Crystal record: InAlB2Sb3P (Pmm2)

This crystal was modelled from InAlB2P4 (Pmm2; itself made from InP by substitution) by replacing 75% of the P by Sb in an ordered pattern.

Structure relaxed by r2SCAN in a DFT program. Relaxed separately: the hybrid HSE06 and PBEsol.

Computing times, on virtual CPUs of a shared Intel Xeon server
Method | k-points | One run
r2SCAN | 11×5×7 | 3.6 min on 1 CPU
PBEsol | 11×5×7 | 1.7 min on 1 CPU
r2SCAN+SOC | 11×5×7 | 5.3 min on 2 CPUs
HSE06 | 10×5×7 | 2.4 min on 12 CPUs
One run is the wall time to compute the 8-atom cell from scratch, at fixed geometry with those k-points, plus any analysis of its bands, orbitals and charges, which differs between methods.

The formation energy's elemental references include orthorhombic P. The hardness isn't simulated, but is estimated as 0.151 times the shear modulus, by Teter's empirical rule. In tests on known covalent crystals, that was typically within 20% of the measured hardness, and at times 50% off. It leaves out the hardening of real samples by alloying, dopants and other defects. HSE06 tends to make a metal's bands too wide and its moments too large, so a GGA is often nearer to measurement. The density of states is a broadened average over interpolated bands, and can be 20% or more from the value at the Fermi level itself.

Property | Method and value
Formation energy (eV/atom) | r2SCAN gives 0.192, HSE06 gives 0.205, PBEsol gives 0.262
Volume per atom (Å³) | r2SCAN gives 22.54, HSE06 gives 22.26, PBEsol gives 22.06
Bulk modulus (GPa) | PBEsol gives 70
Vickers hardness estimate (GPa) | PBEsol gives 5.1
Density of states within 0.4 eV of E_F (states/eV per atom) | r2SCAN gives 0.19, HSE06 gives 0.11, PBEsol gives 0.23

It has no band gap in r2SCAN. It has none in HSE06 either.

At 0 K, r2SCAN finds no imaginary vibration at the zone centre. In r2SCAN it is unstable against its elements.

The crystal is orthorhombic (Pmm2). Its primitive cell in POSCAR format:
InAlB2Sb3P
1.0
3.8569 0 0
0 8.0415 0
0 0 5.8128
B Al P Sb In
2 1 1 3 1
Direct
0.5 0.7908 0.5146
0.5 0.2092 0.5146
0 0 0.9566
0.5 0 0.7135
0 0.7786 0.2928
0.5 0.5 0.687
0 0.2214 0.2928
0 0.5 0.0283